Crystal record: Mg3HgZn4S8 (R3m)

This crystal was modelled from HgZnS2 (R3m) by replacing 75% of the Hg by Mg in an ordered pattern.

VASP relaxed the cell in r2SCAN, with PBE PAW potentials (Mg, S, Zn, Hg), a 450 eV cutoff, Gaussian smearing of 0.02 eV. That geometry also served for the hybrid HSE06@PBE (GPAW). A copy was also relaxed with PBEsol (VASP).

Computing times, on virtual CPUs of a shared Intel Xeon server
Method | k-points | One run
r2SCAN (VASP) | 5×5×5 | not given
PBEsol (VASP) | 5×5×5 | not given
GLLB-SC (GPAW) | 5×5×5 | 2.4 min on 6 CPUs
HSE06@PBE (GPAW) | 3×3×3 | 6 min on 6 CPUs
One run is the wall time to compute the 16-atom cell from scratch, at fixed geometry with those k-points, plus any analysis of its bands, orbitals and charges, which differs between methods.

Spin-orbit coupling is left out of the properties listed below, though the crystal holds Hg. The formation energy's elemental references include the S8 molecule.

Band gap (eV): r2SCAN gives 2.30, HSE06@PBE gives 2.88, PBEsol gives 1.75
Formation energy (eV/atom): r2SCAN gives −1.114, PBEsol gives −0.937
Volume per atom (Å³): r2SCAN gives 21.42, PBEsol gives 21.15
Harmonic-mean electron mass (m_e): r2SCAN gives 0.201, PBEsol gives 0.169

In r2SCAN the gap is direct in this ordered cell; the valence edge is mainly S p; the conduction edge is mainly S s, Hg s and Zn s.

At 0 K, the machine-learned potential PET-OMAD-S finds no imaginary vibration at the zone centre.

The crystal is trigonal (R3m). Its primitive cell in POSCAR format:
Mg3HgZn4S8
1.0
-3.9155 -6.7819 0
-7.831 0 0
-3.9155 2.2606 -6.4543
S Zn Mg Hg
8 4 3 1
Direct
0.8725 0.255 0.6175
0.8677 0.7646 0.603
0.3725 0.255 0.6175
0.3725 0.755 0.6175
0.3785 0.743 0.1355
0.3923 0.2338 0.1402
0.8739 0.7521 0.1402
0.8739 0.2338 0.1402
0.4996 0.5008 0.4988
0.4979 0.0011 0.4998
0.0009 0.4981 0.4998
0.0009 0.0011 0.4998
0.0016 0.9998 0.9988
0.4986 0.9998 0.9988
0.4986 0.5028 0.9988
0.998 0.504 0.994